Computed properties of V2PdAuS4 (P-31m)

V2PdAuS4 was modelled from V2PdAuS4 (P-3m1) by rearranging the Pd and Au atoms into a pattern of space group P-31m.

Structure relaxed by r2SCAN in the program VASP. Relaxed separately: PBEsol (GPAW) and the machine-learned potential PET-MAD-S 1.6.

Computing times, on virtual CPUs of a shared Intel Xeon server
Method | k-points | One run
r2SCAN (VASP) | 6×6×2 | not given
r2SCAN (GPAW) | 6×6×2 | 8.5 min on 8 CPUs
PBEsol (GPAW) | 6×6×2 | 3.1 min on 8 CPUs
MGGAC (VASP) | 6×6×2 | not given
PET-MAD-S 1.6 | n/a | under 1 s on 1 CPU
PBEsol+DMFT (w2dynamics) | 8×8×2 | not given
One run is the wall time to compute the 24-atom cell from scratch, at fixed geometry with those k-points, plus any analysis of its bands, orbitals and charges, which differs between methods. DMFT's k-points and times are for primitive cells, which can have fewer atoms, and one run covers its bands and all the iterations of its loop.

The formation energy's elemental references include the S8 molecule. The density of states is a broadened average over interpolated bands, and can be 20% or more from the value at the Fermi level itself.

data_V2PdAuS4
_symmetry_space_group_name_H-M 'P-31m'
_symmetry_Int_Tables_number 162
_cell_length_a 5.486
_cell_length_b 5.486
_cell_length_c 15.05
_cell_angle_alpha 90
_cell_angle_beta 90
_cell_angle_gamma 120
loop_
_atom_site_label
_atom_site_fract_x
_atom_site_fract_y
_atom_site_fract_z
S1 0.3333 0.6667 0.1527
S2 0 0 0.1545
S3 0.3333 0.6667 0.3448
S4 0 0 0.3468
V1 0 0.3327 0.2495
Pd1 0.3333 0.6667 0
Au1 0 0 0
Au2 0.3333 0.6667 0.5
Pd2 0 0 0.5

Method | Formation energy (eV/atom) | Volume per atom (Å³) | Bulk modulus (GPa) | Density of states within 0.4 eV of E_F (states/eV per atom)
r2SCAN | −0.829 | 16.34 | n/a | 0.46
PBEsol | −0.797 | 15.75 | n/a | 0.44
PET-MAD-S 1.6 | −0.857 | 16.42 | 116 | n/a

It has no band gap in r2SCAN, and the states at the Fermi level are mainly V d and Pd d. Dynamical mean-field theory (PBEsol+DMFT in w2dynamics; U = 5.1 eV and J = 0.7 eV on Pd d; U = 4.9 eV and J = 0.64 eV on V d; a static U of 3 eV on S p) describes the paramagnet at 600 K. Such results depend on U and J, and some true Mott insulators stay metals. The paramagnet is a Fermi liquid. It has a mass enhancement of 1.3 and no large unscreened d moment.

At 0 K, PET-MAD-S 1.6 finds no imaginary vibration at the zone centre. In r2SCAN another ordering, of space group P-3m1, lies 5 meV/atom lower.